Relaxed structures: TiV

In TiV, every Ti atom was replaced by Al, Mn or Hf. Each began in the structure of TiV, and the atoms and the lattice relaxed within its symmetry.

MnV (P-6m2), spin-polarized, unstable to distortion according to a learned potential, relaxed in PBEsol (GPAW):
{"group": "P-6m2", "cell": {"a": 2.536, "c": 4.317}, "sites": [["Mn", "1b", 0, 0, 0.5], ["V", "1e", "2/3", "1/3", 0]]}

HfV (P-6m2), held on the lattice of TiV, relaxed in PBEsol (GPAW):
{"group": "P-6m2", "cell": {"a": 2.754, "c": 4.55}, "sites": [["Hf", "1b", 0, 0, 0.5], ["V", "1e", "2/3", "1/3", 0]]}
